Relaxed structures: Sc2Fe3Cu

Films of Sc2Fe3Cu with (10-10) faces were cut to different thicknesses. Each has the bulk's composition, and bare surfaces. Indices refer to the conventional cell of the ordered crystal (P63/mmc). The in-plane lattice was held at the bulk's, and all atoms relaxed.

Sc2Fe3Cu (P63/mmc), spin-polarized, relaxed in PBEsol:
{"group": "P6_3/mmc", "cell": {"a": 4.806, "c": 8.183}, "sites": [["Cu", "2a", 0, 0, 0], ["Fe", "6h", 0.17, 0.3399, 0.75], ["Sc", "4f", "1/3", "2/3", 0.0674]]}

The (10-10) surface of Sc2Fe3Cu (P63/mmc), 4.2 Å film, spin-polarized, relaxed in r2SCAN:
12
Lattice="4.9561 0 0 0 8.3196 0 0 0 15.8299" pbc="T T F"
Sc 0 0.426 6.463
Fe 2.478 2.08 6.465
Sc 0 3.734 6.463
Fe 1.162 6.24 7.524
Fe 3.794 6.24 7.524
Cu 2.478 0 7.915
Cu 2.478 4.16 7.915
Fe 1.162 2.08 8.305
Fe 3.794 2.08 8.305
Sc 0 4.586 9.367
Fe 2.478 6.24 9.365
Sc 0 7.894 9.367

The (10-10) surface of Sc2Fe3Cu (P63/mmc), 4.2 Å film, spin-polarized, relaxed in PBEsol:
12
Lattice="4.8065 0 0 0 8.183 0 0 0 15.8299" pbc="T T F"
Sc 0 0.404 6.467
Fe 2.403 2.046 6.497
Sc 0 3.688 6.467
Fe 1.106 6.137 7.549
Fe 3.701 6.137 7.549
Cu 2.403 0 7.915
Cu 2.403 4.092 7.915
Fe 1.106 2.046 8.281
Fe 3.701 2.046 8.281
Fe 2.403 6.137 9.333
Sc 0 4.495 9.363
Sc 0 7.779 9.363

The (10-10) surface of Sc2Fe3Cu (P63/mmc), 8.3 Å film, spin-polarized, relaxed in r2SCAN:
24
Lattice="4.9561 0 0 0 8.3196 0 0 0 19.9925" pbc="T T F"
Sc 0 0.494 6.435
Sc 0 3.665 6.435
Fe 2.478 2.08 6.558
Fe 1.188 6.24 7.273
Fe 3.768 6.24 7.273
Cu 2.478 4.185 7.799
Cu 2.478 8.294 7.799
Fe 1.208 2.08 8.529
Fe 3.748 2.08 8.529
Sc 0 4.692 9.314
Sc 0 7.788 9.314
Fe 2.478 6.24 9.353
Fe 0 2.08 10.639
Sc 2.478 0.532 10.679
Sc 2.478 3.628 10.679
Fe 1.27 6.24 11.464
Fe 3.686 6.24 11.464
Cu 0 0.025 12.193
Cu 0 4.135 12.193
Fe 1.29 2.08 12.72
Fe 3.666 2.08 12.72
Fe 0 6.24 13.434
Sc 2.478 4.654 13.557
Sc 2.478 7.825 13.557

The (10-10) surface of Sc2Fe3Cu (P63/mmc), 8.3 Å film, spin-polarized, relaxed in PBEsol:
24
Lattice="4.8065 0 0 0 8.183 0 0 0 19.9925" pbc="T T F"
Sc 0 0.463 6.514
Sc 0 3.629 6.514
Fe 2.403 2.046 6.633
Fe 1.119 6.137 7.404
Fe 3.688 6.137 7.404
Cu 2.403 4.114 7.855
Cu 2.403 8.161 7.855
Fe 1.153 2.046 8.541
Fe 3.653 2.046 8.541
Sc 0 4.634 9.355
Fe 2.403 6.137 9.398
Sc 0 7.641 9.355
Sc 2.403 0.542 10.638
Fe 0 2.046 10.594
Sc 2.403 3.549 10.638
Fe 1.25 6.137 11.452
Fe 3.557 6.137 11.452
Cu 0 0.022 12.138
Cu 0 4.069 12.138
Fe 1.284 2.046 12.588
Fe 3.522 2.046 12.588
Fe 0 6.137 13.36
Sc 2.403 4.554 13.479
Sc 2.403 7.72 13.479

The (10-10) surface of Sc2Fe3Cu (P63/mmc), 12.5 Å film, spin-polarized, relaxed in r2SCAN:
36
Lattice="4.9561 0 0 0 8.3196 0 0 0 24.1552" pbc="T T F"
Sc 0 0.495 6.369
Sc 0 3.665 6.369
Fe 2.478 2.08 6.513
Fe 1.191 6.24 7.204
Fe 3.765 6.24 7.204
Cu 2.478 4.181 7.74
Cu 2.478 8.298 7.74
Fe 1.206 2.08 8.481
Fe 3.751 2.08 8.481
Sc 0 4.686 9.228
Sc 0 7.793 9.228
Fe 2.478 6.24 9.281
Sc 2.478 0.536 10.631
Fe 0 2.08 10.593
Sc 2.478 3.623 10.631
Fe 1.26 6.24 11.369
Fe 3.696 6.24 11.369
Cu 0 0 12.078
Cu 0 4.16 12.078
Fe 1.26 2.08 12.787
Fe 3.696 2.08 12.787
Sc 2.478 4.696 13.525
Sc 2.478 7.783 13.525
Fe 0 6.24 13.562
Sc 0 0.526 14.927
Fe 2.478 2.08 14.875
Sc 0 3.633 14.927
Fe 1.206 6.24 15.674
Fe 3.751 6.24 15.674
Cu 2.478 0.022 16.415
Cu 2.478 4.138 16.415
Fe 1.191 2.08 16.951
Fe 3.765 2.08 16.951
Fe 2.478 6.24 17.642
Sc 0 4.654 17.786
Sc 0 7.825 17.786

The (10-10) surface of Sc2Fe3Cu (P63/mmc), 12.5 Å film, spin-polarized, relaxed in PBEsol:
36
Lattice="4.8065 0 0 0 8.183 0 0 0 24.1552" pbc="T T F"
Sc 0 0.466 6.511
Sc 0 3.625 6.511
Fe 2.403 2.046 6.643
Fe 1.122 6.137 7.387
Fe 3.685 6.137 7.387
Cu 2.403 4.11 7.867
Cu 2.403 8.164 7.867
Fe 1.159 2.046 8.561
Fe 3.647 2.046 8.561
Sc 0 4.623 9.338
Sc 0 7.652 9.338
Fe 2.403 6.137 9.367
Fe 0 2.046 10.63
Sc 2.403 0.563 10.684
Sc 2.403 3.529 10.684
Fe 1.226 6.137 11.396
Fe 3.58 6.137 11.396
Cu 0 0 12.078
Cu 0 4.092 12.078
Fe 1.226 2.046 12.759
Fe 3.58 2.046 12.759
Sc 2.403 4.654 13.471
Fe 0 6.137 13.525
Sc 2.403 7.621 13.471
Sc 0 0.531 14.817
Fe 2.403 2.046 14.788
Sc 0 3.56 14.817
Fe 1.159 6.137 15.594
Fe 3.647 6.137 15.594
Cu 2.403 0.019 16.288
Cu 2.403 4.073 16.288
Fe 1.122 2.046 16.768
Fe 3.685 2.046 16.768
Fe 2.403 6.137 17.512
Sc 0 4.558 17.644
Sc 0 7.717 17.644
